Relaxed structures: MgZnCl4

Sheets with different numbers of (100) layers were taken from layered MgZnCl4, stacked as in the bulk. Indices refer to the conventional cell of the ordered crystal (C2/m). On the hexagonal axes of the simpler crystal in which Mg and Zn aren't told apart, (100) is of the type {0001}. Each sheet stands free in vacuum, and its atoms and in-plane lattice relaxed.

MgZnCl4 (C2/m), relaxed in PBE+D3(BJ) (VASP):
{"group": "C2/m", "cell": {"a": 11.867, "b": 3.584, "c": 6.199, "beta": 100.02}, "sites": [["Cl", "4i", 0.1176, 0, 0.3756], ["Cl", "4i", 0.1182, 0.5, 0.8709], ["Mg", "2a", 0, 0, 0], ["Zn", "2d", 0, 0.5, 0.5]]}

A sheet of MgZnCl4 (C2/m), 1 layer, relaxed in PBE+D3(BJ) (VASP):
6
Lattice="3.584 0 0 0 6.1984 0 0 0 15.7634" pbc="T T F"
Cl 1.792 1.045 6.493
Cl 0 4.113 6.5
Mg 0 0 7.882
Zn 1.792 3.099 7.882
Cl 0 2.085 9.264
Cl 1.792 5.154 9.271

A sheet of MgZnCl4 (C2/m), 2 layers, relaxed in PBE+D3(BJ) (VASP):
12
Lattice="3.5823 0 0 0 6.1973 0 0 0 21.606" pbc="T T F"
Cl 1.791 1.041 6.469
Cl 0 4.11 6.476
Zn 1.791 3.094 7.858
Mg 0 6.194 7.858
Cl 0 2.082 9.235
Cl 1.791 5.15 9.242
Cl 0 0.017 12.364
Cl 1.791 3.085 12.371
Zn 0 2.072 13.748
Mg 1.791 5.17 13.748
Cl 1.791 1.057 15.13
Cl 0 4.126 15.137
